Relaxed structures: MgZn

In MgZn, every Mg atom was replaced by Al, Cu, In or Pb. Each began in the structure of MgZn, and the atoms and the lattice relaxed within its symmetry.

MgZn (Pmma), relaxed in BLYP (SIESTA):
{"group": "Pmma", "cell": {"a": 4.658, "b": 3.12, "c": 4.943}, "sites": [["Mg", "2e", 0.25, 0, 0.6963], ["Zn", "2f", 0.25, 0.5, 0.1765]]}

AlZn (Pmma), unstable to distortion according to a learned potential, relaxed in PBE (our DFT code):
{"group": "Pmma", "cell": {"a": 4.802, "b": 2.863, "c": 4.717}, "sites": [["Al", "2e", 0.25, 0, 0.6666], ["Zn", "2f", 0.25, 0.5, 0.165]]}

AlZn (Pmma), unstable to distortion according to a learned potential, relaxed in BLYP (SIESTA) (doubtful: it relaxed to a cell whose proportions differ from the given one's by over 8%):
{"group": "Pmma", "cell": {"a": 5.065, "b": 3.037, "c": 4.53}, "sites": [["Al", "2e", 0.25, 0, 0.6486], ["Zn", "2f", 0.25, 0.5, 0.1435]]}

ZnCu (Pmma), relaxed in PBE (our DFT code):
{"group": "Pmma", "cell": {"a": 4.25, "b": 2.844, "c": 4.314}, "sites": [["Cu", "2e", 0.25, 0, 0.7056], ["Zn", "2f", 0.25, 0.5, 0.2104]]}

ZnCu (Pmma), relaxed in BLYP (SIESTA):
{"group": "Pmma", "cell": {"a": 4.293, "b": 2.881, "c": 4.353}, "sites": [["Cu", "2e", 0.25, 0, 0.7076], ["Zn", "2f", 0.25, 0.5, 0.2122]]}

ZnIn (Pmma), unstable to distortion according to a learned potential, relaxed in PBE (our DFT code):
{"group": "Pmma", "cell": {"a": 5.448, "b": 3.414, "c": 4.689}, "sites": [["In", "2e", 0.25, 0, 0.6714], ["Zn", "2f", 0.25, 0.5, 0.1611]]}

ZnIn (Pmma), unstable to distortion according to a learned potential, relaxed in BLYP (SIESTA) (doubtful: it relaxed to a cell whose proportions differ from the given one's by over 8%):
{"group": "Pmma", "cell": {"a": 5.724, "b": 3.766, "c": 4.668}, "sites": [["In", "2e", 0.25, 0, 0.6453], ["Zn", "2f", 0.25, 0.5, 0.1311]]}

ZnPb (Pmma), unstable to distortion according to a learned potential, relaxed in PBE (our DFT code):
{"group": "Pmma", "cell": {"a": 4.4, "b": 3.877, "c": 5.932}, "sites": [["Pb", "2e", 0.25, 0, 0.7184], ["Zn", "2f", 0.25, 0.5, 0.1384]]}

ZnPb (Pmma), unstable to distortion according to a learned potential, relaxed in r2SCAN (our DFT code):
{"group": "Pmma", "cell": {"a": 4.228, "b": 3.838, "c": 6.049}, "sites": [["Pb", "2e", 0.25, 0, 0.7195], ["Zn", "2f", 0.25, 0.5, 0.1262]]}

ZnPb (Pmma), unstable to distortion according to a learned potential, relaxed in BLYP (SIESTA):
{"group": "Pmma", "cell": {"a": 4.408, "b": 4.074, "c": 6.249}, "sites": [["Pb", "2e", 0.25, 0, 0.7219], ["Zn", "2f", 0.25, 0.5, 0.1266]]}

ZnIn (Pmma), held on the lattice of MgZn, relaxed in PBE (our DFT code):
{"group": "Pmma", "cell": {"a": 4.668, "b": 3.131, "c": 4.921}, "sites": [["In", "2e", 0.25, 0, 0.693], ["Zn", "2f", 0.25, 0.5, 0.1741]]}

ZnIn (Pmma), held on the lattice of MgZn, relaxed in BLYP (SIESTA):
{"group": "Pmma", "cell": {"a": 4.659, "b": 3.119, "c": 4.944}, "sites": [["In", "2e", 0.25, 0, 0.6874], ["Zn", "2f", 0.25, 0.5, 0.1643]]}
